Relaxed structures: AlN

In AlN, one N atom in 18 was replaced by C or As. All runs used one cell of 36 atoms, in which the atoms and the lattice relaxed.

As substituting for N in AlN (P63mc), 1 in 18, relaxed in PBEsol (Quantum ESPRESSO):
{"group": "R3m", "cell": {"a": 9.485, "c": 15.22}, "sites": [["Al", "3a", 0, 0, 0.2466], ["Al", "3a", 0, 0, 0.6081], ["Al", "3a", 0, 0, 0.9458], ["Al", "9b", 0.0794, 0.5397, 0.1189], ["Al", "9b", 0.1033, 0.5517, 0.7729], ["Al", "9b", 0.1107, 0.2215, 0.7777], ["Al", "18c", 0.0012, 0.3316, 0.2786], ["As", "3a", 0, 0, 0.3972], ["N", "3a", 0, 0, 0.074], ["N", "3a", 0, 0, 0.7381], ["N", "9b", 0.103, 0.5515, 0.8968], ["N", "9b", 0.1054, 0.5527, 0.2423], ["N", "9b", 0.1107, 0.5553, 0.5729], ["N", "18c", 0.0033, 0.3406, 0.4041]]}
